Crystal record: Gd3Ag2P4 (Pnnm)

The starting structure is that of Sr3In2P4 (Pnnm), with Sr replaced by Gd, and In replaced by Ag.

Method
VASP relaxed the atoms and the lattice in PBE+U, with PBE PAW potentials (P, Ag, Gd), a 520 eV cutoff, Gaussian smearing of 0.1 eV, U = 6 eV on Gd f and 5×2×6 k-points along the computed cell's own vectors. The spins are collinear and spin–orbit coupling is left out, so no moment has an orbital part. An atom's moment is the part within a sphere round it, so the atoms' moments needn't add up to the cell's. In a test, a search of spin orders like the one below ended with antiparallel spins for three in four known antiferromagnets, and with parallel ones for seven in eight ferromagnets.

Computing times, on virtual CPUs of a shared Intel Xeon server
Method | k-points | Work | Runs | Total CPU time
PBE+U (VASP) | 5×2×6 | 1 cell of 18 atoms, relaxed | 6 | 33 h
A total includes any relaxation, mostly from another method's geometry, and further runs for band edges, spin states, other properties or references, whose cells and meshes can differ.

The PBE+U formation energy is against the pure elements, each relaxed by the same method, and has no fitted corrections. In a test on known compounds, such values lay typically 0.05 eV per atom from measured enthalpies, and over 0.18 in one case of ten. It doesn't show whether the crystal is stable against other compounds.

Structure
The crystal is orthorhombic (Pnnm). Its 18-atom cell in POSCAR format:
Gd3Ag2P4
1.0
6.0517 0 0
0 15.4483 0
0 0 4.2124
P Ag Gd
8 4 6
Direct
0.6786 0.3212 0.5
0.2707 0.932 0.5
0.2293 0.432 0
0.7707 0.568 0
0.7293 0.068 0.5
0.8214 0.8212 0
0.3214 0.6788 0.5
0.1786 0.1788 0
0.3162 0.097 0.5
0.1838 0.597 0
0.8162 0.403 0
0.6838 0.903 0.5
0.5 0.5 0.5
0.3407 0.8047 0
0.1593 0.3047 0.5
0.8407 0.6953 0.5
0.6593 0.1953 0
0 0 0

Spin moments in μB, in the same order of atoms:
PBE+U: −0.05 −0.04 −0.04 −0.04 −0.04 −0.05 −0.05 −0.05 −0.02 −0.02 −0.02 −0.02 6.88 6.88 6.88 6.88 6.88 6.88

Results
Property | Method and value
Net spin moment of the 18-atom cell | PBE+U gives 42.23 μB
Formation energy | PBE+U gives −0.913 eV/atom
Volume | PBE+U gives 21.88 Å³ per atom

In PBE+U the state given has parallel spins, and no gap or one of under 0.1 eV. Its spins started with sizes of 7 μB on Gd. The crystal was first relaxed from a start with parallel spins, and two other patterns of signs were then tried at that geometry. The first state is the one given. The nearest other had antiparallel spins that cancel, and lay within 1 meV per atom of Gd of it, above or below. So small a difference leaves the true order open. The relaxation kept the symmetry of the atoms and their starting spins. Any distortions of under 0.02 Å were then averaged out.